Computed properties of Rh3Mg2In (P4/mmm)

This crystal was built from Rh3Zn2In (P4/mmm) by replacing Zn by Mg.

The geometry is from r2SCAN (our DFT code, 500 eV cutoff) under symmetry constraints. Values from PBEsol (our DFT code) follow a separate relaxation.

Computing times, on virtual CPUs of a shared AMD EPYC server
Method | k-points | One run
r2SCAN (our DFT code) | 13×13×4 | 49 s on 1 CPU
PBEsol (our DFT code) | 13×13×4 | 31 s on 1 CPU
MS-PBEl (VASP) | 13×13×4 | not given
r2SCAN+D3(BJ) (our DFT code) | 13×13×4 | 27 s on 1 CPU
HSE06 (our DFT code) | 11×11×3 | 43 s on 4 CPUs
HSE12s (our DFT code) | 11×11×3 | 51 s on 4 CPUs
One run is the wall time to compute the 6-atom cell from scratch, at fixed geometry with those k-points, plus any analysis of its bands, orbitals and charges, which differs between methods.

The plasma energy is the unscreened one, from the bands' slopes on the Fermi surface, which was sampled on a fine grid of its own, and not on the k-mesh. It is not the plasmon's energy, which is shifted by transitions between bands. Among metals that have been measured, Drude fits to optical data mostly come within 10% of such values for simple and noble metals. They are up to about 40% lower for transition metals and their compounds, and lower still for strongly correlated ones. The mean over directions is a root mean square. The resistivity is only the part that phonons cause in a perfect, ordered crystal, by the Boltzmann equation with harmonic phonons and no thermal expansion. In tests, half of 74 compounds measured 1.1 to 2 times r2SCAN's value, or 1.2 to 2.1 times PBEsol's, in part from their defects. A quarter measured more, carbides often several times as much, and a few about a third less than was computed. The mean over directions is the inverse of the mean conductivity, and is near a polycrystal's value.

data_Rh3Mg2In
_symmetry_space_group_name_H-M 'P4/mmm'
_symmetry_Int_Tables_number 123
_cell_length_a 3.141
_cell_length_b 3.141
_cell_length_c 9.323
_cell_angle_alpha 90
_cell_angle_beta 90
_cell_angle_gamma 90
loop_
_atom_site_label
_atom_site_fract_x
_atom_site_fract_y
_atom_site_fract_z
Mg1 0.5 0.5 0.1617
Rh1 0 0 0
Rh2 0 0 0.3287
In1 0.5 0.5 0.5

At 0 K, r2SCAN finds no imaginary vibration in a supercell of 192 atoms.

Method | Formation energy (eV/atom) | Volume per atom (Å³) | Resistivity from phonons at 300 K (mean over directions), in μΩ cm | Drude plasma energy (mean over directions), in eV
r2SCAN | −0.525 | 15.33 | 4.70 | 5.94
PBEsol | −0.442 | 15.18 | 4.85 | 5.76

It has no band gap in r2SCAN, and the states at the Fermi level are mainly Rh d. It has none in HSE06 or HSE12s either.